Computed properties of Zr2MoC2 (P4/mbm)

This crystal was built from Zr2MoSi2 (P4/mbm) by replacing Si by C.

Method
We optimised the atoms and lattice with plane-wave r2SCAN in VASP, keeping the symmetry. For comparison we relaxed it with PBEsol (VASP), the machine-learned potential PET-OMAD-S and SG4 (VASP).

Computing times, on virtual CPUs of a shared AMD EPYC server
Method | k-points | One run
r2SCAN (VASP) | 5×5×9 | not given
PBEsol (VASP) | 5×5×9 | not given
SG4 (VASP) | 5×5×9 | not given
PET-OMAD-S | n/a | under 1 s on 1 CPU
PBEsol+DMFT (w2dynamics) | 10×6×6 | 13 min on 8 CPUs
One run is the wall time to compute the 10-atom cell from scratch, at fixed geometry with those k-points, plus any analysis of its bands, orbitals and charges, which differs between methods. DMFT's k-points and times are for primitive cells, which can have fewer atoms, and one run covers its bands and all the iterations of its loop.

The formation energy's elemental references include diamond-cubic C. SG4 is a GGA for solids, built on the semiclassical atom's expansion to fourth order. The density of states is a broadened average over interpolated bands, and can be 20% or more from the value at the Fermi level itself.

Properties
Formation energy (eV/atom): r2SCAN gives −0.458, PBEsol gives −0.427, PET-OMAD-S gives −0.473, SG4 gives −0.424
Volume per atom (Å³): r2SCAN gives 12.94, PBEsol gives 12.59, PET-OMAD-S gives 12.59, SG4 gives 12.56
Bulk modulus (GPa): PET-OMAD-S gives 224
Density of states at E_F (states/eV per atom): r2SCAN gives 0.25, PBEsol gives 0.28, SG4 gives 0.27

It has no band gap in r2SCAN, and the states at the Fermi level are mainly Mo d and Zr d. Dynamical mean-field theory (PBEsol+DMFT in w2dynamics; U = 3.2 eV and J = 0.53 eV on Mo d) describes the paramagnet at 600 K. Such results depend on U and J. The paramagnet is a Fermi liquid. It has a mass enhancement of 1.0 and no large unscreened d moment.

Stability
At 0 K, PET-OMAD-S finds no imaginary vibration in a supercell of 20 atoms.

Structure
{"space_group": "P4/mbm (No. 127)", "abc_angstrom": [6.223, 6.223, 3.342], "angles": [90, 90, 90], "sites": [["C", "4h", 0.1534, 0.3466, 0.5], ["Zr", "4g", 0.3353, 0.1647, 0], ["Mo", "2b", 0, 0, 0.5]]}